Relaxed structures: Hf3Rh2NiGa2Al

One point defect at a time was put into Hf3Rh2NiGa2Al: Hf vacancy (site 2 of 2); N interstitial. The perfect cell has 27 atoms. Its lattice was held, and the atoms relaxed.

Hf3Rh2NiGa2Al (Cm), relaxed in r2SCAN:
{"group": "Cm", "cell": {"a": 7.162, "b": 12.501, "c": 3.249, "beta": 90.0}, "sites": [["Al", "2a", 0.151, 0.5, 0.5001], ["Ga", "4b", 0.2691, 0.13, 0.5001], ["Hf", "2a", 0.0054, 0, 0], ["Hf", "4b", 0.093, 0.301, 0.9999], ["Ni", "2a", 0.3955, 0, 0.0002], ["Rh", "4b", 0.3935, 0.3354, 0.4998]]}

Hf3Rh2NiGa2Al (Cm), relaxed in PBEsol:
{"group": "Cm", "cell": {"a": 7.116, "b": 12.412, "c": 3.245, "beta": 90.0}, "sites": [["Al", "2a", 0.1519, 0.5, 0.5001], ["Ga", "4b", 0.2685, 0.1305, 0.5001], ["Hf", "2a", 0.006, 0, 0], ["Hf", "4b", 0.0927, 0.301, 0.9999], ["Ni", "2a", 0.3955, 0, 0.0003], ["Rh", "4b", 0.3936, 0.3354, 0.4997]]}

A neutral Hf vacancy (site 2 of 2) in Hf3Rh2NiGa2Al (Cm), 27-atom cell, relaxed in r2SCAN:
26
Lattice="3.2487 0 -7.1617 3.2487 -6.2505 3.5809 -3.2487 -6.2505 -3.5809" pbc="T T T"
Ga 1.427 -8.057 -8.927
Ni 0.218 -6.202 -7.879
Hf 3.25 -8.805 -6.527
Hf 0.14 -3.74 -6.49
Hf 0.015 -8.73 -6.414
Al -1.597 -6.215 -6.185
Al 1.783 -6.204 -6.025
Ga 1.649 -10.951 -5.152
Ga 1.765 -1.604 -5.22
Rh 4.901 -8.244 -4.362
Rh 1.688 -8.362 -4.318
Rh 1.655 -4.179 -4.285
Rh 4.81 -4.207 -4.267
Hf 0 -6.309 -3.605
Hf 3.241 -6.255 -3.457
Hf -0.008 -2.431 -2.963
Hf -0.065 -9.985 -2.908
Ga 1.62 -7.91 -1.677
Ga -1.459 -4.566 -1.638
Ga 1.42 -4.602 -1.58
Ni -0.107 -6.458 -0.862
Rh 1.679 -10.445 -0.823
Rh 1.549 -2.003 -0.819
Ni 3.095 -6.182 -0.696
Hf 0.018 -12.424 0.01
Al 1.426 -6.182 1.081

A neutral Hf vacancy (site 2 of 2) in Hf3Rh2NiGa2Al (Cm), 27-atom cell, relaxed in PBEsol:
26
Lattice="3.245 0 -7.1158 3.245 -6.2059 3.5579 -3.245 -6.2059 -3.5579" pbc="T T T"
Ga 1.403 -8.01 -8.876
Ni 0.204 -6.159 -7.831
Hf 3.245 -8.748 -6.497
Hf 0.012 -8.67 -6.36
Hf 0.145 -3.71 -6.449
Al -1.588 -6.168 -6.127
Al 1.777 -6.156 -5.981
Ga 1.775 -1.612 -5.201
Ga 1.653 -10.856 -5.127
Rh 1.702 -8.298 -4.287
Rh 4.896 -8.181 -4.338
Rh 4.786 -4.178 -4.248
Rh 1.654 -4.149 -4.25
Hf -0.002 -6.275 -3.575
Hf 3.239 -6.207 -3.426
Hf -0.059 -9.907 -2.888
Hf -0.006 -2.407 -2.948
Ga 1.624 -7.85 -1.665
Ga 1.417 -4.577 -1.561
Ga -1.459 -4.526 -1.628
Ni -0.13 -6.425 -0.864
Rh 1.693 -10.366 -0.814
Rh 1.529 -1.998 -0.809
Ni 3.124 -6.142 -0.694
Hf 0.016 -12.324 0.007
Al 1.422 -6.131 1.059

A neutral N interstitial in Hf3Rh2NiGa2Al (Cm), 27-atom cell, relaxed in r2SCAN:
28
Lattice="3.2487 0 -7.1617 3.2487 -6.2505 3.5809 -3.2487 -6.2505 -3.5809" pbc="T T T"
Ga 1.602 -7.92 -8.859
Ga 1.602 -4.581 -8.859
Ni 0.063 -6.251 -7.941
Hf 3.174 -8.821 -6.527
Hf 3.174 -3.68 -6.527
Al -1.397 -6.251 -6.034
Al 1.586 -6.251 -6.04
Ga 1.601 -10.934 -5.232
Ga 1.601 -1.567 -5.232
Rh 1.541 -8.334 -4.328
Rh 4.694 -8.303 -4.317
Rh 1.541 -4.167 -4.328
Rh 4.694 -4.198 -4.317
Hf -0.022 -6.251 -3.463
Hf 3.124 -6.251 -3.451
Hf 3.204 -9.986 -2.941
Hf 3.204 -2.516 -2.941
Hf -0.052 -10.27 -2.827
Hf -0.052 -2.231 -2.827
Ga 1.498 -7.946 -1.656
Ga 1.498 -4.555 -1.656
Ni 3.094 -6.251 -0.908
Ni -0.11 -6.251 -0.765
Rh 1.718 -10.425 -0.733
Rh 1.718 -2.076 -0.733
N 3.19 -6.251 1.066
Al 1.278 -6.251 1.153
Hf 3.211 -6.251 3.399

A neutral N interstitial in Hf3Rh2NiGa2Al (Cm), 27-atom cell, relaxed in PBEsol:
28
Lattice="3.245 0 -7.1158 3.245 -6.2059 3.5579 -3.245 -6.2059 -3.5579" pbc="T T T"
Ga 1.6 -7.863 -8.807
Ga 1.6 -4.548 -8.807
Ni 0.052 -6.206 -7.901
Hf 3.169 -8.772 -6.498
Hf 3.169 -3.64 -6.498
Al -1.388 -6.206 -5.991
Al 1.588 -6.206 -6.007
Ga 1.585 -10.848 -5.203
Ga 1.585 -1.563 -5.203
Rh 1.539 -8.276 -4.304
Rh 4.67 -8.241 -4.293
Rh 4.67 -4.171 -4.293
Rh 1.539 -4.136 -4.304
Hf -0.015 -6.206 -3.434
Hf 3.115 -6.206 -3.422
Hf 3.2 -9.921 -2.935
Hf 3.2 -2.491 -2.935
Hf -0.051 -10.192 -2.789
Hf -0.051 -2.22 -2.789
Ga 1.51 -7.895 -1.646
Ga 1.51 -4.517 -1.646
Ni 3.093 -6.206 -0.876
Ni -0.103 -6.206 -0.767
Rh 1.738 -10.351 -0.727
Rh 1.738 -2.06 -0.727
Al 1.264 -6.206 1.147
N 3.185 -6.206 1.08
Hf 3.207 -6.206 3.38
